Relaxed structures: HgZn2S2Se

In HgZn2S2Se, every Zn atom was replaced by Mg or Cd. Each began in the structure of HgZn2S2Se, and the atoms and the lattice relaxed within its symmetry.

HgZn2S2Se (R3m), relaxed in PBEsol (VASP):
{"group": "R3m", "cell": {"a": 3.933, "c": 29.787}, "sites": [["Hg", "3a", 0, 0, 0.229], ["S", "3a", 0, 0, 0.0812], ["S", "3a", 0, 0, 0.3126], ["Se", "3a", 0, 0, 0.5196], ["Zn", "3a", 0, 0, 0.003], ["Zn", "3a", 0, 0, 0.4379]]}

HgMg2S2Se (R3m), relaxed in PBEsol (VASP):
{"group": "R3m", "cell": {"a": 4.132, "c": 29.958}, "sites": [["Hg", "3a", 0, 0, 0.7731], ["Mg", "3a", 0, 0, 0.5623], ["Mg", "3a", 0, 0, 0.9996], ["S", "3a", 0, 0, 0.6883], ["S", "3a", 0, 0, 0.9178], ["Se", "3a", 0, 0, 0.4756]]}

HgMg2S2Se (R3m), relaxed in r2SCAN (VASP):
{"group": "R3m", "cell": {"a": 4.132, "c": 30.239}, "sites": [["Hg", "3a", 0, 0, 0.2271], ["Mg", "3a", 0, 0, 0.0009], ["Mg", "3a", 0, 0, 0.438], ["S", "3a", 0, 0, 0.0819], ["S", "3a", 0, 0, 0.3118], ["Se", "3a", 0, 0, 0.5236]]}

HgCd2S2Se (R3m), relaxed in PBEsol (VASP):
{"group": "R3m", "cell": {"a": 4.199, "c": 30.856}, "sites": [["Cd", "3a", 0, 0, 0.4407], ["Cd", "3a", 0, 0, 0], ["Hg", "3a", 0, 0, 0.2259], ["S", "3a", 0, 0, 0.0822], ["S", "3a", 0, 0, 0.3082], ["Se", "3a", 0, 0, 0.5264]]}

HgCd2S2Se (R3m), relaxed in r2SCAN (VASP):
{"group": "R3m", "cell": {"a": 4.234, "c": 31.096}, "sites": [["Cd", "3a", 0, 0, 0.0001], ["Cd", "3a", 0, 0, 0.5593], ["Hg", "3a", 0, 0, 0.7742], ["S", "3a", 0, 0, 0.6918], ["S", "3a", 0, 0, 0.9178], ["Se", "3a", 0, 0, 0.4735]]}

HgCd2S2Se (R3m), held on the lattice of HgZn2S2Se, relaxed in HSE06 (VASP):
{"group": "R3m", "cell": {"a": 3.986, "c": 29.956}, "sites": [["Cd", "3a", 0, 0, 0.5588], ["Cd", "3a", 0, 0, 0.9995], ["Hg", "3a", 0, 0, 0.7729], ["S", "3a", 0, 0, 0.6923], ["S", "3a", 0, 0, 0.9184], ["Se", "3a", 0, 0, 0.4748]]}

HgCd2S2Se (R3m), held on the lattice of HgZn2S2Se, relaxed in PBEsol (VASP):
{"group": "R3m", "cell": {"a": 3.933, "c": 29.787}, "sites": [["Cd", "3a", 0, 0, 0.0008], ["Cd", "3a", 0, 0, 0.4411], ["Hg", "3a", 0, 0, 0.2277], ["S", "3a", 0, 0, 0.0813], ["S", "3a", 0, 0, 0.3078], ["Se", "3a", 0, 0, 0.5246]]}

HgCd2S2Se (R3m), held on the lattice of HgZn2S2Se, relaxed in r2SCAN (VASP):
{"group": "R3m", "cell": {"a": 3.955, "c": 30.002}, "sites": [["Cd", "3a", 0, 0, 0.5587], ["Cd", "3a", 0, 0, 0.9992], ["Hg", "3a", 0, 0, 0.7723], ["S", "3a", 0, 0, 0.6923], ["S", "3a", 0, 0, 0.9188], ["Se", "3a", 0, 0, 0.4754]]}
